Computed properties of K3Ru2OBr10 (I4/mmm)

This crystal was built from K3Re2OBr10 (I4/mmm; itself made from Cs3Re2OCl10 by substitution) by replacing Re by Ru.

How was it computed?
The geometry is from PBEsol (VASP, 520 eV cutoff) under symmetry constraints. Values from the machine-learned potential MACE-MPA-0 follow a separate relaxation.

Computing times, on virtual CPUs of a shared server
Method | k-points | One run
PBEsol (VASP) | 5×5×5 | 2.5 min on 8 CPUs
MACE-MPA-0 | n/a | under 1 s on 1 CPU
One run is the wall time to compute the 16-atom cell from scratch, at fixed geometry with those k-points, plus any analysis of its bands, orbitals and charges, which differs between methods.

The density of states is a broadened average over interpolated bands, and can be 20% or more from the value at the Fermi level itself. The orbitals' densities at the program's own Fermi level add up to more than the PBEsol density of states. Two such values in three are over 10% too low, and some by half. The formation energy's elemental references include the Br2 molecule. A review of the runs doubts the density of states, as the average over energy may be centred away from the program's own Fermi level.

Where are the atoms?
data_K3Ru2OBr10
_symmetry_space_group_name_H-M 'I4/mmm'
_symmetry_Int_Tables_number 139
_cell_length_a 7.241
_cell_length_b 7.241
_cell_length_c 17.701
_cell_angle_alpha 90
_cell_angle_beta 90
_cell_angle_gamma 90
loop_
_atom_site_label
_atom_site_fract_x
_atom_site_fract_y
_atom_site_fract_z
O1 0 0 0
K1 0 0.5 0.25
K2 0 0 0.5
Br1 0 0 0.2413
Br2 0.2423 0.2423 0.1127
Ru1 0 0 0.1006

What is known of its stability?
At 0 K, MACE-MPA-0 finds a vibration that is very soft or unstable.

What does the calculation predict?
Property | Method and value
Formation energy (eV/atom) | PBEsol gives −1.022
Volume per atom (Å³) | PBEsol gives 29.00, MACE-MPA-0 gives 32.84
Bulk modulus (GPa) | MACE-MPA-0 gives 14
Density of states within 0.4 eV of E_F (states/eV per atom) | PBEsol gives 0.50

It has no band gap in PBEsol, and the states at the Fermi level are mainly Br p and Ru d.